CaPd2As3P (Imm2)

This crystal was modelled from BaPd2P4 (I4/mmm) by replacing Ba by Ca, then replacing 75% of the P by As in an ordered pattern.

Our DFT code relaxed the cell in r2SCAN, with our DFT code's soft PAW datasets, plane waves to 500 eV, Gaussian smearing of 0.1 eV. A copy was also relaxed with the hybrid HSE06 (our DFT code), PBEsol (our DFT code) and the machine-learned potential PET-MAD-S 1.6.

Computing times, on virtual CPUs of a shared AMD EPYC server
Method | k-points | One run
r2SCAN (our DFT code) | 8×8×8 | 2.5 min on 1 CPU
PBEsol (our DFT code) | 8×8×8 | 99 s on 1 CPU
revTPSS (VASP) | 8×8×8 | not given
HSE06 (our DFT code) | 8×8×8 | 72 s on 12 CPUs
PET-MAD-S 1.6 | n/a | under 1 s on 1 CPU
PBEsol+DMFT (w2dynamics) | 8×8×8 | not given
One run is the wall time to compute the 7-atom cell from scratch, at fixed geometry with those k-points, plus any analysis of its bands, orbitals and charges, which differs between methods. DMFT's k-points and times are for primitive cells, which can have fewer atoms, and one run covers its bands and all the iterations of its loop.

A machine-learned potential finds that this structure, once disturbed, distorts and gains at least 21 meV per atom. The formation energy's elemental references include orthorhombic P. HSE06 tends to make a metal's bands too wide and its moments too large, so a GGA is often nearer to measurement. The density of states is a broadened average over interpolated bands, and can be 20% or more from the value at the Fermi level itself.

data_CaPd2As3P
_symmetry_space_group_name_H-M 'Imm2'
_symmetry_Int_Tables_number 44
_cell_length_a 5.478
_cell_length_b 7.518
_cell_length_c 7.385
_cell_angle_alpha 90
_cell_angle_beta 90
_cell_angle_gamma 90
loop_
_atom_site_label
_atom_site_fract_x
_atom_site_fract_y
_atom_site_fract_z
P1 0.5 0 0.2237
As1 0 0.5 0.2686
As2 0 0.2776 0.5042
Pd1 0.2514 0 0.4805
Ca1 0 0 0.0384

Method | Formation energy (eV/atom) | Volume per atom (Å³) | Bulk modulus (GPa) | Density of states within 0.4 eV of E_F (states/eV per atom)
r2SCAN | −0.462 | 21.72 | n/a | 0.25
HSE06 | −0.512 | 21.61 | n/a | 0.15
PBEsol | −0.406 | 21.34 | n/a | 0.31
PET-MAD-S 1.6 | −0.432 | 21.75 | 75 | n/a

It has no band gap in r2SCAN, and the states at the Fermi level are mainly As p and Pd d. It has none in HSE06 either. Dynamical mean-field theory (PBEsol+DMFT in w2dynamics; U = 5.1 eV and J = 0.7 eV on Pd d; a static U of 2 eV on As p and 2 eV on P p) describes the paramagnet at 600 K. Such results depend on U and J, and some true Mott insulators stay metals. The paramagnet is a Fermi liquid. It has a mass enhancement of 1.0 and no large unscreened d moment.

At 0 K, r2SCAN finds no imaginary vibration at the zone centre, though PBEsol finds a vibration that is very soft or unstable.